Relaxed structures: PdNiGe2

In PdNiGe2, every Pd atom was replaced by Co, Ru, Ir or Pt. Each began in the structure of PdNiGe2, and the atoms and the lattice relaxed within its symmetry.

CoNiGe2 (Pmc21), relaxed in LDA:
{"group": "Pmc2_1", "cell": {"a": 3.338, "b": 5.794, "c": 5.19}, "sites": [["Co", "2a", 0, 0.0522, 0.5068], ["Ge", "2a", 0, 0.3271, 0.1915], ["Ge", "2b", 0.5, 0.1605, 0.8061], ["Ni", "2b", 0.5, 0.4426, 0.4955]]}

PtNiGe2 (Pmc21), relaxed in LDA:
{"group": "Pmc2_1", "cell": {"a": 3.531, "b": 5.928, "c": 5.461}, "sites": [["Ge", "2a", 0, 0.3605, 0.1896], ["Ge", "2b", 0.5, 0.1842, 0.8171], ["Ni", "2b", 0.5, 0.4469, 0.4937], ["Pt", "2a", 0, 0.0677, 0.4996]]}

CoNiGe2 (Pmc21), held on the lattice of PdNiGe2, relaxed in LDA:
{"group": "Pmc2_1", "cell": {"a": 3.465, "b": 5.947, "c": 5.467}, "sites": [["Co", "2a", 0, 0.0474, 0.5019], ["Ge", "2a", 0, 0.3275, 0.1981], ["Ge", "2b", 0.5, 0.1578, 0.7991], ["Ni", "2b", 0.5, 0.4439, 0.5009]]}
